Relaxed structures: Ba4CaF10

Films of Ba4CaF10 were cut with (100) or (101) faces. Each has the bulk's composition, and bare surfaces. Indices refer to the conventional cell of the ordered crystal (I4/m). On the cubic axes of the simpler crystal in which Ca and Ba aren't told apart, (100) is of the type {310} and (101) is of the type {531}. The in-plane lattice was held at the bulk's, and all atoms relaxed.

The (100) surface of Ba4CaF10 (I4/m), 9.5 Å film, relaxed in HSE06:
30
Lattice="6.0741 0 0 0 9.5791 0 0 0 21.6067" pbc="T T F"
F 1.684 3.698 6.646
F 4.39 3.698 6.646
Ba 3.037 8.146 6.625
Ba 0 2.225 7.474
F 1.682 6.482 7.641
F 4.392 6.482 7.641
F 1.528 9.542 7.988
F 4.546 9.542 7.988
Ca 3.037 4.577 8.154
F 1.574 2.996 9.386
F 4.5 2.996 9.386
Ba 0 7.505 9.369
Ba 3.037 0.957 10.235
F 1.52 5.699 10.484
F 4.554 5.699 10.484
F 1.517 8.67 11.123
F 4.557 8.67 11.123
Ba 0 3.833 11.371
F 1.463 1.794 12.221
F 4.611 1.794 12.221
Ba 3.037 6.864 12.237
Ca 0 0.212 13.453
F 1.509 4.827 13.618
F 4.565 4.827 13.618
F 1.355 7.887 13.965
F 4.719 7.887 13.965
Ba 3.037 2.565 14.132
F 1.353 1.091 14.961
F 4.721 1.091 14.961
Ba 0 6.222 14.982

The (100) surface of Ba4CaF10 (I4/m), 9.5 Å film, relaxed in PBEsol:
30
Lattice="6.0098 0 0 0 9.4747 0 0 0 21.6067" pbc="T T F"
Ba 3.005 8.119 6.658
F 1.667 3.743 6.755
F 4.343 3.743 6.755
Ba 0 2.251 7.527
F 1.657 6.483 7.667
F 4.352 6.483 7.667
F 1.511 9.463 8.066
F 4.499 9.463 8.066
Ca 3.005 4.602 8.277
F 1.559 2.961 9.431
F 4.451 2.961 9.431
Ba 0 7.464 9.385
Ba 3.005 0.938 10.241
F 1.533 5.633 10.405
F 4.477 5.633 10.405
F 1.472 8.579 11.202
F 4.538 8.579 11.202
Ba 0 3.799 11.366
F 1.446 1.777 12.176
F 4.564 1.777 12.176
Ba 3.005 6.748 12.222
Ca 0 0.135 13.33
F 1.494 4.749 13.541
F 4.516 4.749 13.541
F 1.348 7.73 13.94
F 4.662 7.73 13.94
Ba 3.005 2.487 14.08
F 1.338 0.995 14.852
F 4.672 0.995 14.852
Ba 0 6.094 14.949

The (100) surface of Ba4CaF10 (I4/m), 9.5 Å film, relaxed in r2SCAN:
30
Lattice="6.0632 0 0 0 9.5487 0 0 0 21.6067" pbc="T T F"
Ba 3.032 8.191 6.612
F 1.686 3.82 6.764
F 4.378 3.82 6.764
Ba 0 2.298 7.504
F 1.68 6.558 7.659
F 4.383 6.558 7.659
F 1.521 0.003 8.044
F 4.542 0.003 8.044
Ca 3.032 4.675 8.318
F 1.58 2.988 9.432
F 4.483 2.988 9.432
Ba 0 7.536 9.372
Ba 3.032 0.946 10.232
F 1.564 5.669 10.372
F 4.499 5.669 10.372
F 1.468 8.654 11.235
F 4.596 8.654 11.235
Ba 0 3.829 11.374
F 1.451 1.787 12.175
F 4.612 1.787 12.175
Ba 3.032 6.788 12.235
Ca 0 0.1 13.289
F 1.51 4.771 13.563
F 4.553 4.771 13.563
F 1.352 7.765 13.948
F 4.711 7.765 13.948
Ba 3.032 2.477 14.103
F 1.346 0.955 14.843
F 4.717 0.955 14.843
Ba 0 6.132 14.995

The (101) surface of Ba4CaF10 (I4/m), 10.2 Å film, relaxed in HSE06:
30
Lattice="7.4232 0.0003 0 -1.2429 7.3184 0 0 0 22.3529" pbc="T T F"
F 5.977 6.213 5.813
Ba 3.953 5.111 6.633
F 4.286 2.642 6.775
F 1.589 5.605 7.396
Ba 1.043 0.197 7.505
F -0.236 2.346 8.113
F 4.624 7.11 8.337
Ca 5.003 2.06 8.813
F 3.867 4.191 9.019
F 2.672 1.575 9.185
Ba 1.213 3.948 9.519
F -0.121 6.285 9.79
F 6.13 3.51 10.463
Ba 4.894 5.848 10.75
F 4.997 0.919 10.879
F 2.39 5.381 11.474
Ba 2.493 0.452 11.603
F 1.258 2.789 11.89
F 0.085 0.014 12.563
Ba 6.174 2.351 12.834
F 4.715 4.725 13.168
F 3.52 2.109 13.334
Ca 2.385 4.24 13.54
F 1.521 6.508 14.016
F 0.2 3.953 14.239
Ba 6.345 6.103 14.847
F 5.798 0.695 14.957
F 3.102 3.657 15.578
Ba 3.434 1.189 15.72
F 1.41 0.087 16.54

The (101) surface of Ba4CaF10 (I4/m), 10.2 Å film, relaxed in PBEsol:
30
Lattice="7.3427 0 0 -1.2297 7.239 0 0 0 22.3529" pbc="T T F"
F 5.924 6.136 5.86
Ba 3.913 5.052 6.679
F 4.221 2.602 6.819
F 1.576 5.553 7.45
Ba 1.027 0.199 7.545
F -0.242 2.335 8.123
F 4.589 7.026 8.365
Ca 4.948 2.04 8.84
F 3.826 4.144 9.043
F 2.631 1.568 9.213
Ba 1.201 3.906 9.533
F -0.115 6.218 9.806
F 6.066 3.465 10.463
Ba 4.844 5.784 10.756
F 4.941 0.906 10.883
F 2.366 5.324 11.47
Ba 2.463 0.447 11.597
F 1.241 2.766 11.89
F 0.08 0.013 12.547
Ba 6.106 2.325 12.82
F 4.676 4.663 13.14
F 3.481 2.087 13.31
Ca 2.359 4.191 13.513
F 1.488 6.443 13.987
F 0.206 3.896 14.23
Ba 6.28 6.032 14.808
F 5.731 0.678 14.903
F 3.086 3.628 15.534
Ba 3.394 1.179 15.674
F 1.383 0.094 16.493

The (101) surface of Ba4CaF10 (I4/m), 10.2 Å film, relaxed in r2SCAN:
30
Lattice="7.4013 -0.0011 0 -1.2407 7.2966 0 0 0 22.3529" pbc="T T F"
F 6.002 6.161 5.828
Ba 3.957 5.079 6.638
F 4.197 2.582 6.798
F 1.608 5.612 7.431
Ba 1.06 0.226 7.505
F -0.263 2.366 8.086
F 4.621 7.096 8.336
Ca 4.982 2.046 8.827
F 3.866 4.165 9.021
F 2.655 1.585 9.212
Ba 1.211 3.94 9.518
F -0.114 6.278 9.788
F 6.114 3.483 10.451
Ba 4.885 5.83 10.742
F 4.98 0.915 10.878
F 2.384 5.364 11.475
Ba 2.48 0.449 11.611
F 1.25 2.796 11.901
F 0.077 0.002 12.565
Ba 6.153 2.339 12.835
F 4.709 4.694 13.14
F 3.498 2.114 13.331
Ca 2.383 4.233 13.526
F 1.503 6.48 14.017
F 0.226 3.914 14.267
Ba 6.304 6.053 14.848
F 5.756 0.667 14.922
F 3.167 3.697 15.555
Ba 3.407 1.2 15.715
F 1.363 0.118 16.525
